Crystal record: KLaCrO4 (Cmcm)

This crystal was derived from KLaMoO4 (I4mm; itself made from Sr2RuO4 by substitution) by replacing Mo by Cr, then rearranging the K and La atoms into a pattern of space group Amm2.

PBE: plane-wave DFT (Quantum ESPRESSO), gave the structure
CHGNet 0.3.0: machine-learned potential, relaxed for itself

Computing times, on virtual CPUs of a shared server
Method | k-points | One run
PBE (Quantum ESPRESSO) | 6×6×6 | 5.6 min on 16 CPUs
CHGNet 0.3.0 | n/a | under 1 s on 1 CPU
One run is the wall time to compute the 14-atom cell from scratch, at fixed geometry with those k-points, plus any analysis of its bands, orbitals and charges, which differs between methods.

A machine-learned potential finds that this structure, once disturbed, distorts and gains at least 8 meV per atom. The density of states is a broadened average over interpolated bands, and can be 20% or more from the value at the Fermi level itself. PBE often misses the gap of magnetic compounds like this one. Bulk KLaCrO4 (Amm2 order with 78% unlike pairs) was computed with parallel spins. At its relaxed geometry under PBE, one antiparallel start ends about 100 meV per magnetic atom higher, and no other order was tried.

Formation energy (eV/atom): PBE gives −2.363
Spin moment per atom (μB): PBE gives 0.29
Volume per atom (Å³): PBE gives 13.31, CHGNet 0.3.0 gives 13.65
Density of states within 0.4 eV of E_F (states/eV per atom): PBE gives 0.34

It has no band gap in PBE, and the states at the Fermi level are mainly Cr d and O p.

At 0 K, CHGNet 0.3.0 finds it unstable, with imaginary vibration at the zone centre (down to 107i cm⁻¹). In PBE another ordering, of space group Cmmm, lies 4 meV/atom lower.

data_KLaCrO4
_symmetry_space_group_name_H-M 'Cmcm'
_symmetry_Int_Tables_number 63
_cell_length_a 5.407
_cell_length_b 12.888
_cell_length_c 5.348
_cell_angle_alpha 90
_cell_angle_beta 90
_cell_angle_gamma 90
loop_
_atom_site_label
_atom_site_fract_x
_atom_site_fract_y
_atom_site_fract_z
O1 0 0.1035 0.75
O2 0 0.5756 0.25
O3 0.25 0.25 0
K1 0 0.0968 0.25
La1 0 0.3928 0.25
Cr1 0 0.2439 0.75